Relaxed structures: TcF2Cl2

One point defect at a time was put into TcF2Cl2: Tc-on-Cl antisite; Cl-on-Tc antisite. The perfect cell has 30 atoms. Its lattice was held, and the atoms relaxed.

A neutral Tc-on-Cl antisite in TcF2Cl2 (Cmmm), 30-atom cell, relaxed in r2SCAN+rVV10:
30
Lattice="0 0 -7.2321 7.1166 0 0 0 -10.1834 3.616" pbc="T T T"
F 1.331 -3.759 -5.621
F 5.785 -3.759 -5.621
F 1.753 -0.018 -5.386
F 5.364 -0.018 -5.386
Tc 1.791 -10.162 -3.616
Tc 5.326 -10.162 -3.616
Cl 0 -8.609 -3.616
Cl 3.558 -8.611 -3.616
Cl 0 -5.437 -3.616
Cl 3.558 -5.046 -3.616
Tc 1.442 -3.665 -3.616
Tc 5.674 -3.665 -3.616
Cl 3.558 -2.184 -3.616
Cl 0 -1.879 -3.616
F 1.818 -6.595 -1.848
F 5.298 -6.595 -1.848
F 1.753 -0.018 -1.846
F 5.364 -0.018 -1.846
F 1.331 -3.759 -1.612
F 5.785 -3.759 -1.612
Cl 3.558 -8.139 0
Cl 0 -8.017 0
Tc 1.686 -6.339 0
Tc 5.431 -6.339 0
Cl 3.558 -4.857 0
Tc 0 -4.838 0
Cl 0 -1.567 0
Cl 3.558 -1.56 0
F 1.818 -6.595 1.848
F 5.298 -6.595 1.848

A neutral Tc-on-Cl antisite in TcF2Cl2 (Cmmm), 30-atom cell, relaxed in rVV10:
30
Lattice="0 0 -7.2275 7.2385 0 0 0 -10.2534 3.6137" pbc="T T T"
F 1.38 -3.749 -5.637
F 5.859 -3.749 -5.637
F 1.787 -0.013 -5.351
F 5.451 -0.013 -5.351
Tc 1.82 -10.224 -3.614
Tc 5.418 -10.224 -3.614
Cl 3.619 -8.656 -3.614
Cl 0 -8.649 -3.614
Cl 0 -5.445 -3.614
Cl 3.619 -5.058 -3.614
Tc 1.503 -3.654 -3.614
Tc 5.736 -3.654 -3.614
Cl 3.619 -2.158 -3.614
Cl 0 -1.856 -3.614
F 1.863 -6.674 -1.881
F 5.375 -6.674 -1.881
F 1.787 -0.013 -1.876
F 5.451 -0.013 -1.876
F 1.38 -3.749 -1.59
F 5.859 -3.749 -1.59
Cl 3.619 -8.266 0
Cl 0 -8.12 0
Tc 1.721 -6.435 0
Tc 5.517 -6.435 0
Tc 0 -4.896 0
Cl 3.619 -4.924 0
Cl 0 -1.57 0
Cl 3.619 -1.578 0
F 1.863 -6.674 1.881
F 5.375 -6.674 1.881

A neutral Cl-on-Tc antisite in TcF2Cl2 (Cmmm), 30-atom cell, relaxed in r2SCAN+rVV10:
{"group": "Cmmm", "cell": {"a": 7.232, "b": 20.367, "c": 7.117}, "sites": [["Cl", "2d", 0, 0, 0.5], ["Cl", "8n", 0, 0.0827, 0.2145], ["Cl", "8n", 0, 0.2562, 0.2535], ["Cl", "8n", 0, 0.4106, 0.2471], ["F", "4g", 0.2431, 0.5, 0], ["F", "4h", 0.246, 0, 0.5], ["F", "8p", 0.2458, 0.1709, 0], ["F", "8q", 0.245, 0.1654, 0.5], ["Tc", "2a", 0, 0, 0], ["Tc", "4i", 0, 0.3333, 0], ["Tc", "4j", 0, 0.3346, 0.5]]}

A neutral Cl-on-Tc antisite in TcF2Cl2 (Cmmm), 30-atom cell, relaxed in rVV10:
{"group": "Cmmm", "cell": {"a": 7.227, "b": 20.507, "c": 7.238}, "sites": [["Cl", "2a", 0, 0, 0], ["Cl", "8n", 0, 0.0834, 0.2862], ["Cl", "8n", 0, 0.2559, 0.2463], ["Cl", "8n", 0, 0.4112, 0.2529], ["F", "4g", 0.2476, 0.5, 0], ["F", "4h", 0.2383, 0.5, 0.5], ["F", "8p", 0.241, 0.1651, 0], ["F", "8q", 0.2418, 0.1708, 0.5], ["Tc", "2d", 0, 0, 0.5], ["Tc", "4i", 0, 0.3348, 0], ["Tc", "4j", 0, 0.3334, 0.5]]}
